Crystal record: Cd3Sn3BiAs2Sb3 (Cm)

This crystal was built from CdSnAsSb (R3m) by replacing 33.3% of the As by Bi in an ordered pattern.

How was it computed?
r2SCAN: meta-GGA DFT (our DFT code), gave the structure
PBEsol: plane-wave DFT (our DFT code), relaxed for itself
PET-OMAD-S: machine-learned potential, relaxed for itself

Computing times, on virtual CPUs of a shared AMD EPYC server
Method | k-points | One run
r2SCAN (our DFT code) | 5×5×5 | 2.6 min on 2 CPUs
PBEsol (our DFT code) | 5×5×5 | 3.1 min on 1 CPU
r2SCAN+SOC (our DFT code) | 5×5×5 | 4 min on 8 CPUs
HSE06 (our DFT code) | 5×5×5 | 2.2 min on 12 CPUs
HISS (our DFT code) | 5×5×5 | 1.9 min on 12 CPUs
PET-OMAD-S | n/a | under 1 s on 1 CPU
One run is the wall time to compute the 12-atom cell from scratch, at fixed geometry with those k-points, plus any analysis of its bands, orbitals and charges, which differs between methods.

The density of states is a broadened average over interpolated bands, and can be 20% or more from the value at the Fermi level itself.

Where are the atoms?
data_Cd3Sn3BiAs2Sb3
_symmetry_space_group_name_H-M 'Cm'
_symmetry_Int_Tables_number 8
_cell_length_a 7.893
_cell_length_b 13.68
_cell_length_c 7.829
_cell_angle_alpha 90
_cell_angle_beta 109.59
_cell_angle_gamma 90
loop_
_atom_site_label
_atom_site_fract_x
_atom_site_fract_y
_atom_site_fract_z
Bi1 0.6544 0 0.9628
As1 0.1415 0.1661 0.9262
Cd1 0.0278 0 0.0077
Cd2 0.4886 0.1798 0.0046
Sn1 0.5267 0 0.5764
Sn2 0.025 0.1664 0.5756
Sb1 0.1392 0 0.4094
Sb2 0.1351 0.3324 0.4081

What does the calculation predict?
Formation energy (eV/atom): r2SCAN gives −0.068, PBEsol gives 0.020, PET-OMAD-S gives 0.017
Volume per atom (Å³): r2SCAN gives 33.18, PBEsol gives 32.41, PET-OMAD-S gives 32.32
Bulk modulus (GPa): PBEsol gives 42, PET-OMAD-S gives 40
Density of states within 0.4 eV of E_F (states/eV per atom): r2SCAN gives 0.14, PBEsol gives 0.18
Shear modulus (GPa): PBEsol gives 14, PET-OMAD-S gives 13

It has no band gap in r2SCAN. GAM in the program VASP disagrees on the volume per atom, giving 36.75 Å³.

What is known of its stability?
At 0 K, r2SCAN finds no imaginary vibration at the zone centre.